Relaxed structures: ZrAuIn

In ZrAuIn, every Au atom was replaced by Cu or Ag. Each began in the structure of ZrAuIn, and the atoms and the lattice relaxed within its symmetry.

ZrAuIn (F-43m), relaxed in GAM (VASP):
{"group": "F-43m", "cell": {"a": 6.603}, "sites": [["Au", "4c", 0.25, 0.25, 0.25], ["In", "4b", 0, 0, 0.5], ["Zr", "4a", 0, 0, 0]]}

ZrAuIn (F-43m), relaxed in HSE06 (our DFT code):
{"group": "F-43m", "cell": {"a": 6.457}, "sites": [["Au", "4c", 0.25, 0.25, 0.25], ["In", "4b", 0, 0, 0.5], ["Zr", "4a", 0, 0, 0]]}

ZrAuIn (F-43m), relaxed in HSEsol (our DFT code):
{"group": "F-43m", "cell": {"a": 6.403}, "sites": [["Au", "4c", 0.25, 0.25, 0.25], ["In", "4b", 0, 0, 0.5], ["Zr", "4a", 0, 0, 0]]}

ZrCuIn (F-43m), relaxed in GAM (VASP):
{"group": "F-43m", "cell": {"a": 6.321}, "sites": [["Cu", "4c", 0.25, 0.25, 0.25], ["In", "4b", 0, 0, 0.5], ["Zr", "4a", 0, 0, 0]]}

ZrCuIn (F-43m), relaxed in LDA (our DFT code):
{"group": "F-43m", "cell": {"a": 6.087}, "sites": [["Cu", "4c", 0.25, 0.25, 0.25], ["In", "4b", 0, 0, 0.5], ["Zr", "4a", 0, 0, 0]]}

ZrCuIn (F-43m), relaxed in SCAN (GPAW):
{"group": "F-43m", "cell": {"a": 6.169}, "sites": [["Cu", "4c", 0.25, 0.25, 0.25], ["In", "4b", 0, 0, 0.5], ["Zr", "4a", 0, 0, 0]]}

ZrCuIn (F-43m), relaxed in HSE06 (our DFT code):
{"group": "F-43m", "cell": {"a": 6.206}, "sites": [["Cu", "4c", 0.25, 0.25, 0.25], ["In", "4b", 0, 0, 0.5], ["Zr", "4a", 0, 0, 0]]}

ZrCuIn (F-43m), relaxed in HSEsol (our DFT code):
{"group": "F-43m", "cell": {"a": 6.144}, "sites": [["Cu", "4c", 0.25, 0.25, 0.25], ["In", "4b", 0, 0, 0.5], ["Zr", "4a", 0, 0, 0]]}

ZrAgIn (F-43m), relaxed in PBEsol (VASP):
{"group": "F-43m", "cell": {"a": 6.414}, "sites": [["Ag", "4c", 0.25, 0.25, 0.25], ["In", "4b", 0, 0, 0.5], ["Zr", "4a", 0, 0, 0]]}

ZrAgIn (F-43m), relaxed in GAM (VASP):
{"group": "F-43m", "cell": {"a": 6.625}, "sites": [["Ag", "4c", 0.25, 0.25, 0.25], ["In", "4b", 0, 0, 0.5], ["Zr", "4a", 0, 0, 0]]}

ZrAgIn (F-43m), relaxed in LDA (our DFT code):
{"group": "F-43m", "cell": {"a": 6.351}, "sites": [["Ag", "4c", 0.25, 0.25, 0.25], ["In", "4b", 0, 0, 0.5], ["Zr", "4a", 0, 0, 0]]}

ZrAgIn (F-43m), relaxed in SCAN (GPAW):
{"group": "F-43m", "cell": {"a": 6.431}, "sites": [["Ag", "4c", 0.25, 0.25, 0.25], ["In", "4b", 0, 0, 0.5], ["Zr", "4a", 0, 0, 0]]}

ZrAgIn (F-43m), relaxed in HSEsol (our DFT code):
{"group": "F-43m", "cell": {"a": 6.403}, "sites": [["Ag", "4c", 0.25, 0.25, 0.25], ["In", "4b", 0, 0, 0.5], ["Zr", "4a", 0, 0, 0]]}

ZrCuIn (F-43m), held on the lattice of ZrAuIn, relaxed in r2SCAN (our DFT code):
{"group": "F-43m", "cell": {"a": 6.468}, "sites": [["Cu", "4c", 0.25, 0.25, 0.25], ["In", "4b", 0, 0, 0.5], ["Zr", "4a", 0, 0, 0]]}

ZrCuIn (F-43m), held on the lattice of ZrAuIn, relaxed in PBEsol (VASP):
{"group": "F-43m", "cell": {"a": 6.418}, "sites": [["Cu", "4c", 0.25, 0.25, 0.25], ["In", "4b", 0, 0, 0.5], ["Zr", "4a", 0, 0, 0]]}

ZrCuIn (F-43m), held on the lattice of ZrAuIn, relaxed in GAM (VASP):
{"group": "F-43m", "cell": {"a": 6.603}, "sites": [["Cu", "4c", 0.25, 0.25, 0.25], ["In", "4b", 0, 0, 0.5], ["Zr", "4a", 0, 0, 0]]}

ZrCuIn (F-43m), held on the lattice of ZrAuIn, relaxed in LDA (our DFT code):
{"group": "F-43m", "cell": {"a": 6.366}, "sites": [["Cu", "4c", 0.25, 0.25, 0.25], ["In", "4b", 0, 0, 0.5], ["Zr", "4a", 0, 0, 0]]}

ZrCuIn (F-43m), held on the lattice of ZrAuIn, relaxed in SCAN (GPAW):
{"group": "F-43m", "cell": {"a": 6.424}, "sites": [["Cu", "4c", 0.25, 0.25, 0.25], ["In", "4b", 0, 0, 0.5], ["Zr", "4a", 0, 0, 0]]}

ZrCuIn (F-43m), held on the lattice of ZrAuIn, relaxed in HSE06 (our DFT code):
{"group": "F-43m", "cell": {"a": 6.457}, "sites": [["Cu", "4c", 0.25, 0.25, 0.25], ["In", "4b", 0, 0, 0.5], ["Zr", "4a", 0, 0, 0]]}

ZrCuIn (F-43m), held on the lattice of ZrAuIn, relaxed in HSEsol (our DFT code):
{"group": "F-43m", "cell": {"a": 6.403}, "sites": [["Cu", "4c", 0.25, 0.25, 0.25], ["In", "4b", 0, 0, 0.5], ["Zr", "4a", 0, 0, 0]]}
